Crystal record: La2VGe6 (C2/m)

The starting structure is that of Ce2AlGe6 (C2/m), with Al replaced by V, and Ce replaced by La.

Method
VASP relaxed the atoms and the lattice in PBE, with PBE PAW potentials (V_pv, Ge_d, La), a 520 eV cutoff, Gaussian smearing of 0.1 eV and 4×4×3 k-points along the computed cell's own vectors. The spins are collinear and spin–orbit coupling is left out, so no moment has an orbital part. An atom's moment is the part within a sphere round it, so the atoms' moments needn't add up to the cell's. In a test, such moments on V to Ni lay typically 0.2 to 0.4 μB from measured ordered moments. In a test, a search of spin orders like the one below ended with antiparallel spins for three in four known antiferromagnets, and with parallel ones for seven in eight ferromagnets.

Computing times, on virtual CPUs of a shared server
Method | k-points | Work | Runs | Total CPU time
PBE (VASP) | 4×4×3 | 1 cell of 18 atoms, relaxed | 4 | 4.5 h
A total includes any relaxation, mostly from another method's geometry, and further runs for band edges, spin states, other properties or references, whose cells and meshes can differ.

The atoms moved far, or the cell changed much in shape, as it relaxed. So its bonds may not be those of the starting structure. The PBE formation energy is against the pure elements, each relaxed by the same method, and has no fitted corrections. In a test on known compounds, such values lay typically 0.05 eV per atom from measured enthalpies, and over 0.18 in one case of ten. It doesn't show whether the crystal is stable against other compounds.

Structure
The crystal is monoclinic, C2/m (No. 12), with a = 8.636 Å, b = 8.838 Å, c = 10.440 Å, β = 102.0°. These and the sites are of the conventional cell, and the computed one has 18 atoms.

Element | Site | Position | Spin moment in PBE (μB)
V | 4i | 0.7770, 0, 0.1051 | 1.27
Ge | 4i | 0.1464, 0, 0.5857 | −0.01
Ge | 4i | 0.3542, 0, 0.4248 | 0.00
Ge | 8j | 0.2798, 0.2062, 0.1165 | −0.02
Ge | 4i | 0.0753, 0, 0.1169 | −0.02
Ge | 4i | 0.4850, 0, 0.1177 | −0.02
La | 8j | 0.0843, 0.2482, 0.3364 | 0.00

Results
Net spin moment of the 18-atom cell: PBE gives 2.58 μB
Formation energy: PBE gives −0.497 eV/atom
Volume: PBE gives 21.65 Å³ per atom

In PBE the state given has parallel spins, and no gap or one of under 0.1 eV. Its spins started with sizes of 2.5 μB on V. The crystal was first relaxed from a start with parallel spins, and one other pattern of signs was then tried at that geometry. The first state is the one given. The other had antiparallel spins that cancel, and lay 40 meV per atom of V above it. An order that wasn't tried may lie lower. The relaxation kept the symmetry of the atoms and their starting spins. Any distortions of under 0.02 Å were then averaged out.